Relaxed structures: ZrTaNb2N4

In ZrTaNb2N4, every Ta atom was replaced by Mo, Ru or Hf. Each began in the structure of ZrTaNb2N4, and the atoms and the lattice relaxed within its symmetry.

ZrMoNb2N4 (P-6m2), relaxed in r2SCAN:
{"group": "P-6m2", "cell": {"a": 2.995, "c": 11.113}, "sites": [["Mo", "1a", 0, 0, 0], ["N", "2i", "2/3", "1/3", 0.1199], ["N", "2i", "2/3", "1/3", 0.3669], ["Nb", "2h", "1/3", "2/3", 0.2479], ["Zr", "1b", 0, 0, 0.5]]}

ZrRuNb2N4 (P-6m2), unstable to distortion according to a learned potential, relaxed in r2SCAN:
{"group": "P-6m2", "cell": {"a": 3.049, "c": 10.773}, "sites": [["N", "2i", "2/3", "1/3", 0.1239], ["N", "2i", "2/3", "1/3", 0.3659], ["Nb", "2h", "1/3", "2/3", 0.242], ["Ru", "1a", 0, 0, 0], ["Zr", "1b", 0, 0, 0.5]]}

ZrRuNb2N4 (P-6m2), held on the lattice of ZrTaNb2N4, relaxed in PBEsol:
{"group": "P-6m2", "cell": {"a": 2.994, "c": 11.049}, "sites": [["N", "2i", "2/3", "1/3", 0.1235], ["N", "2i", "2/3", "1/3", 0.3652], ["Nb", "2h", "1/3", "2/3", 0.2435], ["Ru", "1a", 0, 0, 0], ["Zr", "1b", 0, 0, 0.5]]}

ZrRuNb2N4 (P-6m2), held on the lattice of ZrTaNb2N4, relaxed in r2SCAN:
{"group": "P-6m2", "cell": {"a": 3.007, "c": 11.174}, "sites": [["N", "2i", "2/3", "1/3", 0.1246], ["N", "2i", "2/3", "1/3", 0.3656], ["Nb", "2h", "1/3", "2/3", 0.2436], ["Ru", "1a", 0, 0, 0], ["Zr", "1b", 0, 0, 0.5]]}
